Trigonal Hg2BiBr from first principles

This crystal was built from Hg2AsBr (R3m; itself made from HgTe by substitution) by replacing As by Bi.

How was it computed?
We optimised the atoms and lattice with plane-wave PBE+D3(BJ) in VASP, keeping the symmetry.

Computing times, on virtual CPUs of a shared server
Method | k-points | One run
PBE+D3(BJ) (VASP) | 10×10×10 | 3.9 min on 1 CPU
SCAN (VASP) | 10×10×10 | 8.2 min on 2 CPUs
One run is the wall time to compute the 4-atom cell from scratch, at fixed geometry with those k-points, plus any analysis of its bands, orbitals and charges, which differs between methods.

A machine-learned potential finds that this structure, once disturbed, distorts and gains at least 114 meV per atom. The density of states is a broadened average over interpolated bands, and can be 20% or more from the value at the Fermi level itself. The formation energy's elemental references include the Br2 molecule. The Fermi velocity is from interpolated bands, which at times puts it 10 to 20% too low.

Where are the atoms?
Trigonal, R3m (No. 160, hexagonal axes), with a = 4.921 Å, c = 21.205 Å
Bi 3a (0, 0, 0.3553)
Br 3a (0, 0, 0.8780)
Hg 3a (0, 0, 0.0284), 3a (0, 0, 0.4883)

What does the calculation predict?
Property | PBE+D3(BJ)
Formation energy (eV/atom) | −0.095
Volume per atom (Å³) | 37.05
Density of states at E_F (states/eV per atom) | 0.18
Mean Fermi velocity (10⁵ m/s) | 3.5

It has no band gap in PBE+D3(BJ).